Relaxed structures: SrMgInAl2

In SrMgInAl2, one Sr atom in 9 was replaced by Ca or Ba. All runs used one cell of 45 atoms, in which the atoms and the lattice relaxed.

SrMgInAl2 (Imm2), relaxed in PBEsol:
{"group": "Imm2", "cell": {"a": 4.472, "b": 4.515, "c": 12.035}, "sites": [["Al", "2a", 0, 0, 0.6093], ["Al", "2b", 0, 0.5, 0.24], ["In", "2a", 0, 0, 0.3861], ["Mg", "2b", 0, 0.5, 0.7419], ["Sr", "2a", 0, 0, 0.9995]]}

SrMgInAl2 (Imm2), relaxed in r2SCAN+SOC:
{"group": "Imm2", "cell": {"a": 4.504, "b": 4.563, "c": 12.095}, "sites": [["Al", "2a", 0, 0, 0.6103], ["Al", "2b", 0, 0.5, 0.2401], ["In", "2a", 0, 0, 0.3858], ["Mg", "2b", 0, 0.5, 0.7418], ["Sr", "2a", 0, 0, 0.9987]]}

Ca substituting for Sr in SrMgInAl2 (Imm2), 1 in 9, relaxed in r2SCAN:
{"group": "Imm2", "cell": {"a": 13.47, "b": 13.661, "c": 12.092}, "sites": [["Al", "2a", 0, 0, 0.3905], ["Al", "2b", 0, 0.5, 0.7599], ["Al", "4c", 0.1663, 0, 0.2604], ["Al", "4c", 0.1667, 0.5, 0.8899], ["Al", "4d", 0, 0.1661, 0.7596], ["Al", "4d", 0, 0.3333, 0.3898], ["Al", "8e", 0.1654, 0.1658, 0.89], ["Al", "8e", 0.1667, 0.3332, 0.2598], ["Ca", "2a", 0, 0, 0.9989], ["In", "2a", 0, 0, 0.6135], ["In", "4c", 0.1669, 0.5, 0.1143], ["In", "4d", 0, 0.3335, 0.6143], ["In", "8e", 0.1649, 0.1646, 0.1136], ["Mg", "2b", 0, 0.5, 0.2584], ["Mg", "4c", 0.1657, 0, 0.7584], ["Mg", "4d", 0, 0.166, 0.259], ["Mg", "8e", 0.1672, 0.3331, 0.7581], ["Sr", "4c", 0.1669, 0.5, 0.501], ["Sr", "4d", 0, 0.3333, 0.0014], ["Sr", "8e", 0.1672, 0.1673, 0.5016]]}

Ca substituting for Sr in SrMgInAl2 (Imm2), 1 in 9, relaxed in PBEsol:
{"group": "Imm2", "cell": {"a": 13.375, "b": 13.512, "c": 12.037}, "sites": [["Al", "2a", 0, 0, 0.3916], ["Al", "2b", 0, 0.5, 0.7602], ["Al", "4c", 0.1664, 0, 0.2608], ["Al", "4c", 0.1666, 0.5, 0.891], ["Al", "4d", 0, 0.1663, 0.7597], ["Al", "4d", 0, 0.3334, 0.3909], ["Al", "8e", 0.1654, 0.1658, 0.8909], ["Al", "8e", 0.1667, 0.3331, 0.2599], ["Ca", "2a", 0, 0, 0.9978], ["In", "2a", 0, 0, 0.6134], ["In", "4c", 0.1668, 0.5, 0.114], ["In", "4d", 0, 0.3335, 0.614], ["In", "8e", 0.1649, 0.1646, 0.1134], ["Mg", "2b", 0, 0.5, 0.2582], ["Mg", "4c", 0.1659, 0, 0.7581], ["Mg", "4d", 0, 0.1661, 0.259], ["Mg", "8e", 0.1673, 0.3332, 0.7579], ["Sr", "4c", 0.1669, 0.5, 0.5002], ["Sr", "4d", 0, 0.3332, 0.0006], ["Sr", "8e", 0.1672, 0.1673, 0.5009]]}

Ca substituting for Sr in SrMgInAl2 (Imm2), 1 in 9, relaxed in r2SCAN+SOC:
{"group": "Imm2", "cell": {"a": 13.47, "b": 13.651, "c": 12.093}, "sites": [["Al", "2a", 0, 0, 0.3906], ["Al", "2b", 0, 0.5, 0.76], ["Al", "4c", 0.1663, 0, 0.2604], ["Al", "4c", 0.1667, 0.5, 0.8899], ["Al", "4d", 0, 0.1661, 0.7597], ["Al", "4d", 0, 0.3333, 0.3899], ["Al", "8e", 0.1654, 0.1658, 0.89], ["Al", "8e", 0.1667, 0.3332, 0.2598], ["Ca", "2a", 0, 0, 0.9989], ["In", "2a", 0, 0, 0.6136], ["In", "4c", 0.1668, 0.5, 0.1144], ["In", "4d", 0, 0.3335, 0.6143], ["In", "8e", 0.1649, 0.1646, 0.1136], ["Mg", "2b", 0, 0.5, 0.2583], ["Mg", "4c", 0.1657, 0, 0.7582], ["Mg", "4d", 0, 0.166, 0.2588], ["Mg", "8e", 0.1672, 0.3331, 0.758], ["Sr", "4c", 0.1669, 0.5, 0.501], ["Sr", "4d", 0, 0.3332, 0.0014], ["Sr", "8e", 0.1672, 0.1673, 0.5016]]}

Ba substituting for Sr in SrMgInAl2 (Imm2), 1 in 9, relaxed in r2SCAN:
{"group": "Imm2", "cell": {"a": 13.56, "b": 13.75, "c": 12.097}, "sites": [["Al", "2a", 0, 0, 0.3887], ["Al", "2b", 0, 0.5, 0.7598], ["Al", "4c", 0.1666, 0.5, 0.8895], ["Al", "4c", 0.1674, 0, 0.2595], ["Al", "4d", 0, 0.1675, 0.7598], ["Al", "4d", 0, 0.3334, 0.3895], ["Al", "8e", 0.1665, 0.3335, 0.2599], ["Al", "8e", 0.1681, 0.1676, 0.8893], ["Ba", "2a", 0, 0, 0.0018], ["In", "2a", 0, 0, 0.6151], ["In", "4c", 0.1664, 0.5, 0.1141], ["In", "4d", 0, 0.3332, 0.6142], ["In", "8e", 0.1683, 0.1686, 0.1147], ["Mg", "2b", 0, 0.5, 0.2584], ["Mg", "4c", 0.1679, 0, 0.7584], ["Mg", "4d", 0, 0.1675, 0.2578], ["Mg", "8e", 0.1662, 0.3336, 0.7586], ["Sr", "4c", 0.1664, 0.5, 0.5016], ["Sr", "4d", 0, 0.3335, 0.0012], ["Sr", "8e", 0.1661, 0.166, 0.501]]}

Ba substituting for Sr in SrMgInAl2 (Imm2), 1 in 9, relaxed in PBEsol:
{"group": "Imm2", "cell": {"a": 13.458, "b": 13.589, "c": 12.036}, "sites": [["Al", "2a", 0, 0, 0.3899], ["Al", "2b", 0, 0.5, 0.76], ["Al", "4c", 0.1667, 0.5, 0.8905], ["Al", "4c", 0.1671, 0, 0.2594], ["Al", "4d", 0, 0.1673, 0.7603], ["Al", "4d", 0, 0.3333, 0.3906], ["Al", "8e", 0.1666, 0.3335, 0.2602], ["Al", "8e", 0.1679, 0.1675, 0.8905], ["Ba", "2a", 0, 0, 0.0009], ["In", "2a", 0, 0, 0.6148], ["In", "4c", 0.1665, 0.5, 0.1139], ["In", "4d", 0, 0.3331, 0.614], ["In", "8e", 0.1682, 0.1685, 0.1144], ["Mg", "2b", 0, 0.5, 0.2582], ["Mg", "4c", 0.1677, 0, 0.7583], ["Mg", "4d", 0, 0.1673, 0.2574], ["Mg", "8e", 0.1663, 0.3335, 0.7584], ["Sr", "4c", 0.1663, 0.5, 0.5008], ["Sr", "4d", 0, 0.3336, 0.0003], ["Sr", "8e", 0.1662, 0.1661, 0.5002]]}

Ba substituting for Sr in SrMgInAl2 (Imm2), 1 in 9, relaxed in r2SCAN+SOC:
{"group": "Imm2", "cell": {"a": 13.561, "b": 13.736, "c": 12.099}, "sites": [["Al", "2a", 0, 0, 0.3888], ["Al", "2b", 0, 0.5, 0.7598], ["Al", "4c", 0.1666, 0.5, 0.8896], ["Al", "4c", 0.1673, 0, 0.2596], ["Al", "4d", 0, 0.1675, 0.7599], ["Al", "4d", 0, 0.3334, 0.3896], ["Al", "8e", 0.1666, 0.3334, 0.26], ["Al", "8e", 0.1681, 0.1676, 0.8893], ["Ba", "2a", 0, 0, 0.0018], ["In", "2a", 0, 0, 0.6152], ["In", "4c", 0.1664, 0.5, 0.1142], ["In", "4d", 0, 0.3332, 0.6143], ["In", "8e", 0.1683, 0.1686, 0.1148], ["Mg", "2b", 0, 0.5, 0.2582], ["Mg", "4c", 0.1679, 0, 0.7582], ["Mg", "4d", 0, 0.1675, 0.2576], ["Mg", "8e", 0.1662, 0.3336, 0.7584], ["Sr", "4c", 0.1664, 0.5, 0.5016], ["Sr", "4d", 0, 0.3336, 0.0013], ["Sr", "8e", 0.1661, 0.1661, 0.5011]]}
